Trigonal Cd3MnAs2I2 from first principles

The starting structure is that of MnZn3S4 (P3m1), with S replaced by equal parts of As and I and Zn replaced by Cd in one ordered arrangement.

Method
The geometry is from PBEsol (VASP, 500 eV cutoff) under symmetry constraints. Values from the machine-learned potential MACE-MPA-0 follow a separate relaxation.

Computing times, on virtual CPUs of a shared server
Method | k-points | One run
PBEsol (VASP) | 9×9×2 | 2.6 min on 6 CPUs
HSE06 (VASP) | 5×5×1 | 9 min on 12 CPUs
MACE-MPA-0 | n/a | under 1 s on 1 CPU
One run is the wall time to compute the 8-atom cell from scratch, at fixed geometry with those k-points, plus any analysis of its bands, orbitals and charges, which differs between methods.

The density of states is a broadened average over interpolated bands, and can be 20% or more from the value at the Fermi level itself. The orbitals' densities at the program's own Fermi level add up to more than the PBEsol density of states. Two such values in three are over 10% too low, and some by half. The formation energy's elemental references include the I2 molecule and antiferromagnetic fcc Mn. The spins were started parallel, and another order may lie lower.

Properties
Property | PBEsol | MACE-MPA-0
Formation energy (eV/atom) | −0.129 | −0.227
Spin moment per atom (μB) | 0.62 | n/a
Volume per atom (Å³) | 31.92 | 33.83
Density of states at E_F (states/eV per atom) | 0.13 | n/a

It has no band gap in PBEsol, and the states at the Fermi level are mainly Mn d.

Stability
At 0 K, MACE-MPA-0 finds a vibration that is very soft or unstable.

Structure
The crystal is trigonal (P3m1). Its primitive cell in POSCAR format:
Cd3MnAs2I2
1.0
3.8633 0 -2.2305
-3.8633 0 -2.2305
0 14.8177 0
Mn As Cd I
1 2 3 2
Direct
0 0 0.2208
0 0 0.059
0 0 0.5435
0 0 0.715
0.3333 0.6667 0.0489
0.3333 0.6667 0.5374
0.3333 0.6667 0.3057
0.3333 0.6667 0.8178